Relaxed structures: Mg2CdZnO4

Biaxial strain was applied to Mg2CdZnO4 in the (001) plane. Positive strain is tensile. The atoms and the rest of the lattice relaxed, so that the only stress is the imposed one.

Mg2CdZnO4 (I-42m), relaxed in rev-vdW-DF2 (VASP):
{"group": "I-42m", "cell": {"a": 4.743, "c": 9.288}, "sites": [["Cd", "2a", 0, 0, 0], ["Mg", "4d", 0, 0.5, 0.25], ["O", "8i", 0.2304, 0.2304, 0.636], ["Zn", "2b", 0, 0, 0.5]]}

Mg2CdZnO4 (I-42m), relaxed in r2SCAN+D3(BJ) (our DFT code):
{"group": "I-42m", "cell": {"a": 4.693, "c": 9.195}, "sites": [["Cd", "2a", 0, 0, 0], ["Mg", "4d", 0, 0.5, 0.25], ["O", "8i", 0.2304, 0.2304, 0.6353], ["Zn", "2b", 0, 0, 0.5]]}

Mg2CdZnO4 (I-42m), relaxed in AM05 (SIESTA):
{"group": "I-42m", "cell": {"a": 4.762, "c": 9.23}, "sites": [["Cd", "2a", 0, 0, 0], ["Mg", "4d", 0, 0.5, 0.25], ["O", "8i", 0.2309, 0.2309, 0.6341], ["Zn", "2b", 0, 0, 0.5]]}

Mg2CdZnO4 (I-42m), +0.8% biaxial strain in the (001) plane, relaxed in r2SCAN (our DFT code):
{"group": "I-42m", "cell": {"a": 4.746, "c": 9.117}, "sites": [["Cd", "2a", 0, 0, 0], ["Mg", "4d", 0, 0.5, 0.25], ["O", "8i", 0.2306, 0.2306, 0.6353], ["Zn", "2b", 0, 0, 0.5]]}

Mg2CdZnO4 (I-42m), +0.8% biaxial strain in the (001) plane, relaxed in PBEsol (our DFT code):
{"group": "I-42m", "cell": {"a": 4.756, "c": 9.068}, "sites": [["Cd", "2a", 0, 0, 0], ["Mg", "4d", 0, 0.5, 0.25], ["O", "8i", 0.2309, 0.2309, 0.6346], ["Zn", "2b", 0, 0, 0.5]]}

Mg2CdZnO4 (I-42m), +0.8% biaxial strain in the (001) plane, relaxed in rev-vdW-DF2 (VASP):
{"group": "I-42m", "cell": {"a": 4.781, "c": 9.165}, "sites": [["Cd", "2a", 0, 0, 0], ["Mg", "4d", 0, 0.5, 0.25], ["O", "8i", 0.2305, 0.2305, 0.6362], ["Zn", "2b", 0, 0, 0.5]]}

Mg2CdZnO4 (I-42m), +0.8% biaxial strain in the (001) plane, relaxed in r2SCAN+D3(BJ) (our DFT code):
{"group": "I-42m", "cell": {"a": 4.731, "c": 9.07}, "sites": [["Cd", "2a", 0, 0, 0], ["Mg", "4d", 0, 0.5, 0.25], ["O", "8i", 0.2305, 0.2305, 0.6354], ["Zn", "2b", 0, 0, 0.5]]}

Mg2CdZnO4 (I-42m), +0.8% biaxial strain in the (001) plane, relaxed in AM05 (SIESTA):
{"group": "I-42m", "cell": {"a": 4.8, "c": 9.105}, "sites": [["Cd", "2a", 0, 0, 0], ["Mg", "4d", 0, 0.5, 0.25], ["O", "8i", 0.231, 0.231, 0.6342], ["Zn", "2b", 0, 0, 0.5]]}

Mg2CdZnO4 (I-42m), +1.6% biaxial strain in the (001) plane, relaxed in r2SCAN (our DFT code):
{"group": "I-42m", "cell": {"a": 4.784, "c": 8.991}, "sites": [["Cd", "2a", 0, 0, 0], ["Mg", "4d", 0, 0.5, 0.25], ["O", "8i", 0.2307, 0.2307, 0.6354], ["Zn", "2b", 0, 0, 0.5]]}

Mg2CdZnO4 (I-42m), +1.6% biaxial strain in the (001) plane, relaxed in PBEsol (our DFT code):
{"group": "I-42m", "cell": {"a": 4.794, "c": 8.939}, "sites": [["Cd", "2a", 0, 0, 0], ["Mg", "4d", 0, 0.5, 0.25], ["O", "8i", 0.2311, 0.2311, 0.6347], ["Zn", "2b", 0, 0, 0.5]]}

Mg2CdZnO4 (I-42m), +1.6% biaxial strain in the (001) plane, relaxed in rev-vdW-DF2 (VASP):
{"group": "I-42m", "cell": {"a": 4.819, "c": 9.038}, "sites": [["Cd", "2a", 0, 0, 0], ["Mg", "4d", 0, 0.5, 0.25], ["O", "8i", 0.2306, 0.2306, 0.6363], ["Zn", "2b", 0, 0, 0.5]]}

Mg2CdZnO4 (I-42m), +1.6% biaxial strain in the (001) plane, relaxed in r2SCAN+D3(BJ) (our DFT code):
{"group": "I-42m", "cell": {"a": 4.768, "c": 8.941}, "sites": [["Cd", "2a", 0, 0, 0], ["Mg", "4d", 0, 0.5, 0.25], ["O", "8i", 0.2306, 0.2306, 0.6356], ["Zn", "2b", 0, 0, 0.5]]}

Mg2CdZnO4 (I-42m), +1.6% biaxial strain in the (001) plane, relaxed in AM05 (SIESTA):
{"group": "I-42m", "cell": {"a": 4.838, "c": 8.973}, "sites": [["Cd", "2a", 0, 0, 0], ["Mg", "4d", 0, 0.5, 0.25], ["O", "8i", 0.2312, 0.2312, 0.6344], ["Zn", "2b", 0, 0, 0.5]]}

Mg2CdZnO4 (I-42m), +2.4% biaxial strain in the (001) plane, relaxed in r2SCAN (our DFT code):
{"group": "I-42m", "cell": {"a": 4.821, "c": 8.859}, "sites": [["Cd", "2a", 0, 0, 0], ["Mg", "4d", 0, 0.5, 0.25], ["O", "8i", 0.2308, 0.2308, 0.6356], ["Zn", "2b", 0, 0, 0.5]]}

Mg2CdZnO4 (I-42m), +2.4% biaxial strain in the (001) plane, relaxed in PBEsol (our DFT code):
{"group": "I-42m", "cell": {"a": 4.831, "c": 8.806}, "sites": [["Cd", "2a", 0, 0, 0], ["Mg", "4d", 0, 0.5, 0.25], ["O", "8i", 0.2312, 0.2312, 0.6349], ["Zn", "2b", 0, 0, 0.5]]}

Mg2CdZnO4 (I-42m), +2.4% biaxial strain in the (001) plane, relaxed in rev-vdW-DF2 (VASP):
{"group": "I-42m", "cell": {"a": 4.857, "c": 8.906}, "sites": [["Cd", "2a", 0, 0, 0], ["Mg", "4d", 0, 0.5, 0.25], ["O", "8i", 0.2308, 0.2308, 0.6366], ["Zn", "2b", 0, 0, 0.5]]}

Mg2CdZnO4 (I-42m), +2.4% biaxial strain in the (001) plane, relaxed in r2SCAN+D3(BJ) (our DFT code):
{"group": "I-42m", "cell": {"a": 4.806, "c": 8.807}, "sites": [["Cd", "2a", 0, 0, 0], ["Mg", "4d", 0, 0.5, 0.25], ["O", "8i", 0.2307, 0.2307, 0.6358], ["Zn", "2b", 0, 0, 0.5]]}

Mg2CdZnO4 (I-42m), +2.4% biaxial strain in the (001) plane, relaxed in AM05 (SIESTA):
{"group": "I-42m", "cell": {"a": 4.876, "c": 8.83}, "sites": [["Cd", "2a", 0, 0, 0], ["Mg", "4d", 0, 0.5, 0.25], ["O", "8i", 0.2313, 0.2313, 0.6347], ["Zn", "2b", 0, 0, 0.5]]}

Mg2CdZnO4 (I-42m), +2.4% biaxial strain in the (001) plane, other dimensions held, relaxed in r2SCAN (our DFT code):
{"group": "I-42m", "cell": {"a": 4.821, "c": 9.239}, "sites": [["Cd", "2a", 0, 0, 0], ["Mg", "4d", 0, 0.5, 0.25], ["O", "8i", 0.2309, 0.2309, 0.6347], ["Zn", "2b", 0, 0, 0.5]]}

Mg2CdZnO4 (I-42m), +2.4% biaxial strain in the (001) plane, other dimensions held, relaxed in PBEsol (our DFT code):
{"group": "I-42m", "cell": {"a": 4.831, "c": 9.192}, "sites": [["Cd", "2a", 0, 0, 0], ["Mg", "4d", 0, 0.5, 0.25], ["O", "8i", 0.2312, 0.2312, 0.634], ["Zn", "2b", 0, 0, 0.5]]}

Mg2CdZnO4 (I-42m), +2.4% biaxial strain in the (001) plane, other dimensions held, relaxed in rev-vdW-DF2 (VASP):
{"group": "I-42m", "cell": {"a": 4.857, "c": 9.288}, "sites": [["Cd", "2a", 0, 0, 0], ["Mg", "4d", 0, 0.5, 0.25], ["O", "8i", 0.2308, 0.2308, 0.6357], ["Zn", "2b", 0, 0, 0.5]]}

Mg2CdZnO4 (I-42m), +2.4% biaxial strain in the (001) plane, other dimensions held, relaxed in r2SCAN+D3(BJ) (our DFT code):
{"group": "I-42m", "cell": {"a": 4.806, "c": 9.195}, "sites": [["Cd", "2a", 0, 0, 0], ["Mg", "4d", 0, 0.5, 0.25], ["O", "8i", 0.2308, 0.2308, 0.6349], ["Zn", "2b", 0, 0, 0.5]]}

Mg2CdZnO4 (I-42m), +2.4% biaxial strain in the (001) plane, other dimensions held, relaxed in AM05 (SIESTA):
{"group": "I-42m", "cell": {"a": 4.876, "c": 9.23}, "sites": [["Cd", "2a", 0, 0, 0], ["Mg", "4d", 0, 0.5, 0.25], ["O", "8i", 0.2313, 0.2313, 0.6337], ["Zn", "2b", 0, 0, 0.5]]}
